Relaxed structures: CaCuAl

One point defect at a time was put into CaCuAl: Ca vacancy; Al interstitial; Cu interstitial. The perfect cell has 30 atoms. Its lattice was held, and the atoms relaxed.

CaCuAl (I4/mmm), relaxed in r2SCAN+rVV10:
{"group": "I4/mmm", "cell": {"a": 4.329, "c": 13.683}, "sites": [["Al", "4e", 0, 0, 0.4043], ["Ca", "4e", 0, 0, 0.1588], ["Cu", "4c", 0, 0.5, 0]]}

A neutral Ca vacancy in CaCuAl (I4/mmm), 30-atom cell, relaxed in r2SCAN:
{"group": "I4", "cell": {"a": 9.713, "c": 13.736}, "sites": [["Al", "2a", 0, 0, 0.8007], ["Al", "2a", 0, 0, 0.9911], ["Al", "8c", 0.0997, 0.704, 0.3041], ["Al", "8c", 0.0999, 0.6996, 0.4949], ["Ca", "2a", 0, 0, 0.5674], ["Ca", "8c", 0.0977, 0.6984, 0.7427], ["Ca", "8c", 0.1002, 0.7025, 0.0598], ["Cu", "4b", 0, 0.5, 0.4], ["Cu", "8c", 0.0875, 0.1753, 0.3981], ["Cu", "8c", 0.0969, 0.2011, 0.9003]]}

A neutral Ca vacancy in CaCuAl (I4/mmm), 30-atom cell, relaxed in PBEsol:
{"group": "I4", "cell": {"a": 9.617, "c": 13.645}, "sites": [["Al", "2a", 0, 0, 0.8005], ["Al", "2a", 0, 0, 0.994], ["Al", "8c", 0.0995, 0.7055, 0.3023], ["Al", "8c", 0.0997, 0.6995, 0.4962], ["Ca", "2a", 0, 0, 0.5685], ["Ca", "8c", 0.0972, 0.6982, 0.7422], ["Ca", "8c", 0.1005, 0.702, 0.0598], ["Cu", "4b", 0, 0.5, 0.3995], ["Cu", "8c", 0.0871, 0.1746, 0.3985], ["Cu", "8c", 0.0969, 0.2014, 0.9003]]}

A neutral Ca vacancy in CaCuAl (I4/mmm), 30-atom cell, relaxed in r2SCAN+rVV10:
{"group": "I4", "cell": {"a": 9.681, "c": 13.683}, "sites": [["Al", "2a", 0, 0, 0.6007], ["Al", "2a", 0, 0, 0.7921], ["Al", "8c", 0.0997, 0.7046, 0.1036], ["Al", "8c", 0.0998, 0.6995, 0.2952], ["Ca", "2a", 0, 0, 0.3677], ["Ca", "8c", 0.0976, 0.6983, 0.5425], ["Ca", "8c", 0.1003, 0.7025, 0.8601], ["Cu", "4b", 0, 0.5, 0.1998], ["Cu", "8c", 0.0875, 0.1754, 0.1982], ["Cu", "8c", 0.0969, 0.2012, 0.7003]]}

A neutral Al interstitial in CaCuAl (I4/mmm), 30-atom cell, relaxed in r2SCAN:
31
Lattice="-4.3437 -8.6874 0 -8.6874 4.3437 0 -2.1719 6.5156 -6.8682" pbc="T T T"
Cu -6.511 -0.363 -6.798
Cu -13.154 2.148 -6.798
Cu -8.601 2.109 -6.798
Cu -6.452 4.342 -6.798
Cu -10.842 4.756 -6.798
Cu -12.963 6.411 -6.798
Cu -8.658 6.432 -6.798
Cu -4.412 6.476 -6.798
Al -10.827 7.467 -6.798
Cu -6.584 8.433 -6.798
Cu -10.938 9.734 -6.798
Al -8.704 -0.054 -5.523
Al -13.023 4.278 -5.488
Al -8.674 4.262 -5.509
Al -4.271 4.288 -5.457
Al -8.755 8.64 -5.459
Ca -10.876 2.127 -4.745
Ca -6.478 2.099 -4.684
Ca -6.529 6.419 -4.625
Ca -6.469 -2.177 -4.368
Ca -10.903 6.302 -4.229
Ca -8.731 -0.213 -2.498
Ca -8.641 4.338 -2.359
Ca -4.357 -0.097 -2.102
Ca -8.704 -4.389 -1.982
Ca -4.307 -4.416 -2.043
Al -10.786 2.116 -1.27
Al -6.584 2.124 -1.268
Al -6.533 -6.57 -1.204
Al -6.502 -2.254 -1.218
Al -10.851 -2.237 -1.239

A neutral Al interstitial in CaCuAl (I4/mmm), 30-atom cell, relaxed in PBEsol:
31
Lattice="-4.3008 -8.6017 0 -8.6017 4.3008 0 -2.1504 6.4512 -6.8225" pbc="T T T"
Cu -6.421 -0.097 -6.752
Cu -13.052 2.147 -6.752
Cu -8.326 2.09 -6.752
Cu -4.404 2.06 -6.752
Cu -6.381 4.16 -6.752
Cu -10.735 4.699 -6.752
Cu -8.557 6.368 -6.752
Cu -4.369 6.406 -6.752
Al -10.785 7.276 -6.752
Cu -6.53 8.307 -6.752
Cu -10.829 9.546 -6.752
Al -8.623 -0.045 -5.48
Al -8.588 4.218 -5.454
Al -4.225 4.244 -5.392
Al -12.874 4.253 -5.427
Al -8.697 8.55 -5.419
Ca -10.759 2.108 -4.743
Ca -6.456 6.338 -4.598
Ca -6.405 2.093 -4.538
Ca -6.417 -2.118 -4.38
Ca -10.786 6.24 -4.171
Ca -8.636 -0.211 -2.512
Ca -8.567 4.334 -2.302
Ca -4.255 -4.358 -2.144
Ca -4.306 -0.113 -2.084
Ca -8.608 -4.344 -1.939
Al -10.723 -2.198 -1.256
Al -10.676 2.094 -1.29
Al -6.546 2.098 -1.264
Al -6.472 -6.497 -1.202
Al -6.438 -2.233 -1.229

A neutral Al interstitial in CaCuAl (I4/mmm), 30-atom cell, relaxed in r2SCAN+rVV10:
31
Lattice="-4.3294 -8.6587 0 -8.6587 4.3294 0 -2.1647 6.494 -6.8414" pbc="T T T"
Cu -6.488 -0.357 -6.771
Cu -13.107 2.139 -6.771
Cu -8.563 2.1 -6.771
Cu -6.432 4.332 -6.771
Cu -10.806 4.739 -6.771
Cu -12.926 6.391 -6.771
Cu -8.624 6.413 -6.771
Cu -4.417 6.452 -6.771
Al -10.792 7.448 -6.771
Cu -6.561 8.392 -6.771
Cu -10.909 9.714 -6.771
Al -8.675 -0.056 -5.498
Al -8.646 4.247 -5.484
Al -12.978 4.264 -5.462
Al -4.258 4.275 -5.429
Al -8.725 8.612 -5.433
Ca -10.838 2.118 -4.726
Ca -6.456 2.092 -4.661
Ca -6.508 6.397 -4.598
Ca -6.448 -2.17 -4.348
Ca -10.865 6.282 -4.213
Ca -8.7 -0.212 -2.488
Ca -8.613 4.324 -2.353
Ca -4.344 -0.098 -2.103
Ca -8.673 -4.376 -1.975
Ca -4.292 -4.402 -2.04
Al -10.752 2.11 -1.271
Al -6.56 2.118 -1.268
Al -6.51 -6.55 -1.202
Al -10.814 -2.23 -1.239
Al -6.481 -2.247 -1.217

A neutral Cu interstitial in CaCuAl (I4/mmm), 30-atom cell, relaxed in r2SCAN:
{"group": "I-4", "cell": {"a": 9.713, "c": 13.736}, "sites": [["Al", "4e", 0, 0, 0.4059], ["Al", "8g", 0.0944, 0.6973, 0.0896], ["Al", "8g", 0.0957, 0.6933, 0.8958], ["Ca", "4e", 0, 0, 0.1615], ["Ca", "8g", 0.0994, 0.6997, 0.3431], ["Ca", "8g", 0.113, 0.7154, 0.652], ["Cu", "2d", 0, 0.5, 0.75], ["Cu", "4f", 0, 0.5, 0.5046], ["Cu", "8g", 0.0956, 0.2054, 0.5038], ["Cu", "8g", 0.099, 0.1895, 0.0011]]}

A neutral Cu interstitial in CaCuAl (I4/mmm), 30-atom cell, relaxed in PBEsol:
{"group": "I-4", "cell": {"a": 9.617, "c": 13.645}, "sites": [["Al", "4e", 0, 0, 0.405], ["Al", "8g", 0.0937, 0.6973, 0.0909], ["Al", "8g", 0.0955, 0.6933, 0.8939], ["Ca", "4e", 0, 0, 0.1638], ["Ca", "8g", 0.0997, 0.6998, 0.3426], ["Ca", "8g", 0.1141, 0.7159, 0.6522], ["Cu", "2d", 0, 0.5, 0.75], ["Cu", "4f", 0, 0.5, 0.5051], ["Cu", "8g", 0.0948, 0.2063, 0.5038], ["Cu", "8g", 0.0975, 0.186, 0.0009]]}

A neutral Cu interstitial in CaCuAl (I4/mmm), 30-atom cell, relaxed in r2SCAN+rVV10:
{"group": "I-4", "cell": {"a": 9.681, "c": 13.683}, "sites": [["Al", "4e", 0, 0, 0.4056], ["Al", "8g", 0.0943, 0.6972, 0.0899], ["Al", "8g", 0.0957, 0.6933, 0.8954], ["Ca", "4e", 0, 0, 0.1621], ["Ca", "8g", 0.0994, 0.6997, 0.3427], ["Ca", "8g", 0.1132, 0.7155, 0.652], ["Cu", "2d", 0, 0.5, 0.75], ["Cu", "4f", 0, 0.5, 0.5049], ["Cu", "8g", 0.0955, 0.2055, 0.5038], ["Cu", "8g", 0.0988, 0.189, 0.0011]]}
